Relaxed structures: ZnIn2Se4

One point defect at a time was put into ZnIn2Se4: In-on-Zn antisite; Zn-on-In antisite (site 1 of 2). The perfect cell has 35 atoms. Its lattice was held, and the atoms relaxed.

ZnIn2Se4 (I-4), relaxed in PBEsol (Quantum ESPRESSO):
{"group": "I-4", "cell": {"a": 5.669, "c": 11.485}, "sites": [["In", "2b", 0, 0, 0.5], ["In", "2d", 0, 0.5, 0.75], ["Se", "8g", 0.211, 0.2668, 0.1328], ["Zn", "2a", 0, 0, 0]]}

A neutral In-on-Zn antisite in ZnIn2Se4 (I-4), 35-atom cell, relaxed in PBEsol (Quantum ESPRESSO):
{"group": "I-4", "cell": {"a": 12.677, "c": 11.485}, "sites": [["In", "2a", 0, 0, 0], ["In", "2b", 0, 0, 0.5], ["In", "2c", 0, 0.5, 0.25], ["In", "8g", 0.0993, 0.305, 0.0026], ["In", "8g", 0.1018, 0.7972, 0.7456], ["Se", "8g", 0.0341, 0.6335, 0.632], ["Se", "8g", 0.0353, 0.1622, 0.3668], ["Se", "8g", 0.0638, 0.6656, 0.1353], ["Se", "8g", 0.0697, 0.1466, 0.8582], ["Se", "8g", 0.2356, 0.7624, 0.367], ["Zn", "8g", 0.1012, 0.2997, 0.4988]]}

A neutral Zn-on-In antisite (site 1 of 2) in ZnIn2Se4 (I-4), 35-atom cell, relaxed in PBEsol (Quantum ESPRESSO):
{"group": "I-4", "cell": {"a": 12.677, "c": 11.485}, "sites": [["In", "2c", 0, 0.5, 0.25], ["In", "8g", 0.0991, 0.3001, 0.9999], ["In", "8g", 0.1004, 0.8045, 0.7459], ["Se", "8g", 0.0336, 0.1548, 0.3765], ["Se", "8g", 0.0379, 0.636, 0.6333], ["Se", "8g", 0.0638, 0.6641, 0.1324], ["Se", "8g", 0.0646, 0.1375, 0.8668], ["Se", "8g", 0.2366, 0.7608, 0.3665], ["Zn", "2a", 0, 0, 0], ["Zn", "2b", 0, 0, 0.5], ["Zn", "8g", 0.0988, 0.297, 0.4998]]}
